In3P2As (C2)

The starting structure is that of InP (F-43m), with 1/3 of the P replaced by As in one ordered arrangement.

Method
HSE06: hybrid DFT (our DFT code), gave the structure
r2SCAN: meta-GGA DFT (our DFT code), relaxed for itself
PET-OMAD-S: machine-learned potential, relaxed for itself

Computing times, on virtual CPUs of a shared Intel Xeon server
Method | k-points | One run
HSE06 (our DFT code) | 5×5×3 | 4.3 min on 4 CPUs
r2SCAN (our DFT code) | 5×5×3 | 1.9 min on 4 CPUs
r2SCAN+D3(BJ) (our DFT code) | 5×5×3 | 2.4 min on 2 CPUs
HSEsol (VASP) | 3×3×2 | not given
G0W0@r2SCAN (VASP) | 4×4×2 | not given
evGW0@r2SCAN (VASP) | 4×4×2 | not given
PET-OMAD-S | n/a | under 1 s on 1 CPU
One run is the wall time to compute the 12-atom cell from scratch, at fixed geometry with those k-points, plus any analysis of its bands, orbitals and charges, which differs between methods.

The formation energy's elemental references include orthorhombic P.

Structure
The crystal is monoclinic (C2). Its primitive cell in extended XYZ format, in Å:
12
Lattice="6.6747 -2.9826 -0.0014 6.6747 2.9826 -0.0014 -2.6715 0 8.0125" pbc="T T T"
P 6.675 1.494 -0.001
P 8.003 -1.492 2.686
P 2.674 -1.492 5.324
P 5.339 1.496 4.005
As 4.007 -1.493 1.351
As 6.671 -1.493 6.659
In 4.637 2.953 5.989
In 8.627 -0.012 0.69
In 2.051 -0.012 7.32
In 3.335 0.04 3.374
In 6.041 2.953 2.02
In 7.343 0.04 4.635

Properties
Property | HSE06 | r2SCAN | PET-OMAD-S
Band gap (eV) | 1.01 | 0.69 | n/a
Formation energy (eV/atom) | −0.339 | −0.377 | −0.199
Volume per atom (Å³) | 26.58 | 26.63 | 26.31
Bulk modulus (GPa) | n/a | n/a | 61

In HSE06 the gap is direct. The self-consistent evGW0@r2SCAN in the program VASP gives a band gap of 1.02 eV. Local-orbital PBEsol+D3 in the program GPAW disagrees on the band gap, giving 0.20 eV. PBEsol in our DFT code disagrees on the band gap, giving 0.23 eV.

Stability
At 0 K, PBEsol in our DFT code finds no imaginary vibration at the zone centre.